Relaxed structures: Ta2WN3

In Ta2WN3, every W atom was replaced by V or Nb. Each began in the structure of Ta2WN3, and the atoms and the lattice relaxed within its symmetry.

Ta2WN3 (R32), relaxed in LDA (our DFT code):
{"group": "R32", "cell": {"a": 4.996, "c": 8.52}, "sites": [["N", "9d", 0, 0.6666, 0], ["Ta", "6c", 0, 0, 0.1664], ["W", "3b", 0, 0, 0.5]]}

Ta2WN3 (R32), relaxed in rev-vdW-DF2 (VASP):
{"group": "R32", "cell": {"a": 5.052, "c": 8.638}, "sites": [["N", "9d", 0, 0.6671, 0], ["Ta", "6c", 0, 0, 0.1666], ["W", "3b", 0, 0, 0.5]]}

Ta2WN3 (R32), relaxed in revPBE (SIESTA):
{"group": "R32", "cell": {"a": 5.091, "c": 8.694}, "sites": [["N", "9d", 0, 0.6674, 0], ["Ta", "6c", 0, 0, 0.1666], ["W", "3b", 0, 0, 0.5]]}

Ta2VN3 (R32), relaxed in rev-vdW-DF2 (VASP):
{"group": "R32", "cell": {"a": 4.999, "c": 8.438}, "sites": [["N", "9d", 0, 0.6672, 0], ["Ta", "6c", 0, 0, 0.1694], ["V", "3b", 0, 0, 0.5]]}

Ta2NbN3 (R32), relaxed in LDA (our DFT code):
{"group": "R32", "cell": {"a": 5.041, "c": 8.545}, "sites": [["N", "9d", 0, 0.6695, 0], ["Nb", "3b", 0, 0, 0.5], ["Ta", "6c", 0, 0, 0.1673]]}

Ta2NbN3 (R32), relaxed in rev-vdW-DF2 (VASP):
{"group": "R32", "cell": {"a": 5.107, "c": 8.676}, "sites": [["N", "9d", 0, 0.6709, 0], ["Nb", "3b", 0, 0, 0.5], ["Ta", "6c", 0, 0, 0.1674]]}

Ta2NbN3 (R32), relaxed in revPBE (SIESTA):
{"group": "R32", "cell": {"a": 5.136, "c": 8.713}, "sites": [["N", "9d", 0, 0.6698, 0], ["Nb", "3b", 0, 0, 0.5], ["Ta", "6c", 0, 0, 0.1673]]}
